Relaxed structures: SnO

In SnO, one Sn atom in 16 was replaced by In, Sb or Bi. All runs used one cell of 32 atoms, in which the atoms and the lattice relaxed.

In substituting for Sn in SnO (P4/nmm), 1 in 16, relaxed in r2SCAN+D3(BJ) (VASP):
{"group": "I4mm", "cell": {"a": 10.689, "c": 9.479}, "sites": [["In", "2a", 0, 0, 0.9906], ["O", "8c", 0.1254, 0.1254, 0.6245], ["O", "8c", 0.1275, 0.1275, 0.1275], ["O", "16e", 0.1242, 0.3752, 0.6249], ["Sn", "2a", 0, 0, 0.503], ["Sn", "4b", 0, 0.5, 0.0038], ["Sn", "8c", 0.2487, 0.2487, 0.0045], ["Sn", "8d", 0, 0.2476, 0.2457], ["Sn", "8d", 0, 0.2489, 0.7477]]}

In substituting for Sn in SnO (P4/nmm), 1 in 16, relaxed in rev-vdW-DF2 (VASP):
{"group": "I4mm", "cell": {"a": 10.819, "c": 9.649}, "sites": [["In", "2a", 0, 0, 0.9921], ["O", "8c", 0.1254, 0.1254, 0.6246], ["O", "8c", 0.1275, 0.1275, 0.1274], ["O", "16e", 0.1243, 0.3752, 0.6249], ["Sn", "2a", 0, 0, 0.5043], ["Sn", "4b", 0, 0.5, 0.0049], ["Sn", "8c", 0.2487, 0.2487, 0.0055], ["Sn", "8d", 0, 0.2476, 0.2447], ["Sn", "8d", 0, 0.249, 0.7464]]}

Sb substituting for Sn in SnO (P4/nmm), 1 in 16, relaxed in r2SCAN+D3(BJ) (VASP):
{"group": "I4mm", "cell": {"a": 10.717, "c": 9.366}, "sites": [["O", "8c", 0.1216, 0.1216, 0.1233], ["O", "8c", 0.1246, 0.1246, 0.6227], ["O", "16e", 0.1257, 0.3742, 0.1258], ["Sb", "2a", 0, 0, 0.0152], ["Sn", "2a", 0, 0, 0.4973], ["Sn", "4b", 0, 0.5, 0.0013], ["Sn", "8c", 0.2486, 0.2486, 0.4986], ["Sn", "8d", 0, 0.2487, 0.7483], ["Sn", "8d", 0, 0.2536, 0.2517]]}

Sb substituting for Sn in SnO (P4/nmm), 1 in 16, relaxed in rev-vdW-DF2 (VASP):
{"group": "I4mm", "cell": {"a": 10.85, "c": 9.494}, "sites": [["O", "8c", 0.1216, 0.1216, 0.123], ["O", "8c", 0.1246, 0.1246, 0.6229], ["O", "16e", 0.1257, 0.3742, 0.6259], ["Sb", "2a", 0, 0, 0.0153], ["Sn", "2a", 0, 0, 0.4983], ["Sn", "4b", 0, 0.5, 0.002], ["Sn", "8c", 0.2484, 0.2484, 0.4994], ["Sn", "8d", 0, 0.2486, 0.7479], ["Sn", "8d", 0, 0.2535, 0.2507]]}

Bi substituting for Sn in SnO (P4/nmm), 1 in 16, relaxed in r2SCAN+D3(BJ) (VASP):
{"group": "I4mm", "cell": {"a": 10.741, "c": 9.381}, "sites": [["Bi", "2a", 0, 0, 0.9984], ["O", "8c", 0.1246, 0.1246, 0.6226], ["O", "8c", 0.1258, 0.1258, 0.1258], ["O", "16e", 0.1243, 0.3744, 0.6266], ["Sn", "2a", 0, 0, 0.4976], ["Sn", "4b", 0, 0.5, 0.0023], ["Sn", "8c", 0.2487, 0.2487, 0.5003], ["Sn", "8d", 0, 0.2501, 0.7466], ["Sn", "8d", 0, 0.2519, 0.2515]]}

Bi substituting for Sn in SnO (P4/nmm), 1 in 16, relaxed in rev-vdW-DF2 (VASP):
{"group": "I4mm", "cell": {"a": 10.873, "c": 9.507}, "sites": [["Bi", "2a", 0, 0, 0.0004], ["O", "8c", 0.1246, 0.1246, 0.6231], ["O", "8c", 0.1254, 0.1254, 0.1251], ["O", "16e", 0.1244, 0.3743, 0.6264], ["Sn", "2a", 0, 0, 0.4988], ["Sn", "4b", 0, 0.5, 0.0027], ["Sn", "8c", 0.2485, 0.2485, 0.5008], ["Sn", "8d", 0, 0.2499, 0.7464], ["Sn", "8d", 0, 0.2522, 0.2505]]}
